Relaxed structures: Fe2Ga2S5

In Fe2Ga2S5, every S atom was replaced by O, Se or Te. Each began in the structure of Fe2Ga2S5, and the atoms and the lattice relaxed within its symmetry.

Fe2Ga2S5 (P-3m1), spin-polarized, not the ground state, relaxed in r2SCAN+rVV10 (our DFT code):
{"group": "P-3m1", "cell": {"a": 3.611, "c": 15.04}, "sites": [["Fe", "2d", "1/3", "2/3", 0.0938], ["Ga", "2d", "1/3", "2/3", 0.6743], ["S", "1a", 0, 0, 0], ["S", "2d", "1/3", "2/3", 0.3942], ["S", "2d", "1/3", "2/3", 0.8202]]}

Fe2Ga2S5 (P-3m1), spin-polarized, not the ground state, relaxed in rVV10 (our DFT code):
{"group": "P-3m1", "cell": {"a": 3.65, "c": 15.053}, "sites": [["Fe", "2d", "1/3", "2/3", 0.0909], ["Ga", "2d", "1/3", "2/3", 0.6738], ["S", "1a", 0, 0, 0], ["S", "2d", "1/3", "2/3", 0.3967], ["S", "2d", "1/3", "2/3", 0.8232]]}

Fe2Ga2S5 (P-3m1), spin-polarized, not the ground state, relaxed in BEEF-vdW (VASP):
{"group": "P-3m1", "cell": {"a": 3.657, "c": 15.547}, "sites": [["Fe", "2d", "1/3", "2/3", 0.0879], ["Ga", "2d", "1/3", "2/3", 0.6839], ["S", "1a", 0, 0, 0], ["S", "2d", "1/3", "2/3", 0.3837], ["S", "2d", "1/3", "2/3", 0.8276]]}

Fe2Ga2S5 (P-3m1), spin-polarized, not the ground state, relaxed in LDA (VASP) (doubtful):
{"group": "P-3m1", "cell": {"a": 3.414, "c": 14.5}, "sites": [["Fe", "2d", "1/3", "2/3", 0.0979], ["Ga", "2d", "1/3", "2/3", 0.6828], ["S", "1a", 0, 0, 0], ["S", "2d", "1/3", "2/3", 0.3948], ["S", "2d", "1/3", "2/3", 0.8383]]}

Fe2Ga2O5 (P-3m1), spin-polarized, relaxed in rVV10 (our DFT code):
{"group": "P-3m1", "cell": {"a": 3.168, "c": 11.818}, "sites": [["Fe", "2d", "1/3", "2/3", 0.0983], ["Ga", "2d", "1/3", "2/3", 0.6508], ["O", "1a", 0, 0, 0], ["O", "2d", "1/3", "2/3", 0.3999], ["O", "2d", "1/3", "2/3", 0.8076]]}

Fe2Ga2O5 (P-3m1), spin-polarized, relaxed in BEEF-vdW (VASP):
{"group": "P-3m1", "cell": {"a": 3.16, "c": 12.286}, "sites": [["Fe", "2d", "1/3", "2/3", 0.095], ["Ga", "2d", "1/3", "2/3", 0.6631], ["O", "1a", 0, 0, 0], ["O", "2d", "1/3", "2/3", 0.387], ["O", "2d", "1/3", "2/3", 0.8134]]}

Fe2Ga2Se5 (P-3m1), spin-polarized, not the ground state, relaxed in rVV10 (our DFT code):
{"group": "P-3m1", "cell": {"a": 3.84, "c": 15.795}, "sites": [["Fe", "2d", "1/3", "2/3", 0.0901], ["Ga", "2d", "1/3", "2/3", 0.6741], ["Se", "1a", 0, 0, 0], ["Se", "2d", "1/3", "2/3", 0.3996], ["Se", "2d", "1/3", "2/3", 0.8274]]}

Fe2Ga2Se5 (P-3m1), spin-polarized, not the ground state, relaxed in BEEF-vdW (VASP):
{"group": "P-3m1", "cell": {"a": 3.864, "c": 16.395}, "sites": [["Fe", "2d", "1/3", "2/3", 0.0906], ["Ga", "2d", "1/3", "2/3", 0.6819], ["Se", "1a", 0, 0, 0], ["Se", "2d", "1/3", "2/3", 0.3879], ["Se", "2d", "1/3", "2/3", 0.8282]]}

Fe2Ga2Te5 (P-3m1), spin-polarized, not the ground state, relaxed in rVV10 (our DFT code):
{"group": "P-3m1", "cell": {"a": 4.111, "c": 17.008}, "sites": [["Fe", "2d", "1/3", "2/3", 0.0922], ["Ga", "2d", "1/3", "2/3", 0.6738], ["Te", "1a", 0, 0, 0], ["Te", "2d", "1/3", "2/3", 0.4027], ["Te", "2d", "1/3", "2/3", 0.8318]]}

Fe2Ga2Te5 (P-3m1), spin-polarized, not the ground state, relaxed in LDA (VASP) (doubtful):
{"group": "P-3m1", "cell": {"a": 3.97, "c": 15.907}, "sites": [["Fe", "2d", "1/3", "2/3", 0.0737], ["Ga", "2d", "1/3", "2/3", 0.6816], ["Te", "1a", 0, 0, 0], ["Te", "2d", "1/3", "2/3", 0.3993], ["Te", "2d", "1/3", "2/3", 0.8462]]}

Fe2Ga2Se5 (P-3m1), held on the lattice of Fe2Ga2S5, spin-polarized, relaxed in r2SCAN+rVV10 (our DFT code) (doubtful):
{"group": "P-3m1", "cell": {"a": 3.623, "c": 15.052}, "sites": [["Fe", "2d", "1/3", "2/3", 0.0976], ["Ga", "2d", "1/3", "2/3", 0.6645], ["Se", "1a", 0, 0, 0], ["Se", "2d", "1/3", "2/3", 0.4115], ["Se", "2d", "1/3", "2/3", 0.8156]]}

Fe2Ga2Se5 (P-3m1), held on the lattice of Fe2Ga2S5, spin-polarized, relaxed in rVV10 (our DFT code):
{"group": "P-3m1", "cell": {"a": 3.65, "c": 15.051}, "sites": [["Fe", "2d", "1/3", "2/3", 0.0979], ["Ga", "2d", "1/3", "2/3", 0.6666], ["Se", "1a", 0, 0, 0], ["Se", "2d", "1/3", "2/3", 0.4127], ["Se", "2d", "1/3", "2/3", 0.8228]]}

Fe2Ga2Se5 (P-3m1), held on the lattice of Fe2Ga2S5, spin-polarized, relaxed in BEEF-vdW (VASP):
{"group": "P-3m1", "cell": {"a": 3.656, "c": 15.539}, "sites": [["Fe", "2d", "1/3", "2/3", 0.096], ["Ga", "2d", "1/3", "2/3", 0.6695], ["Se", "1a", 0, 0, 0], ["Se", "2d", "1/3", "2/3", 0.4081], ["Se", "2d", "1/3", "2/3", 0.8218]]}
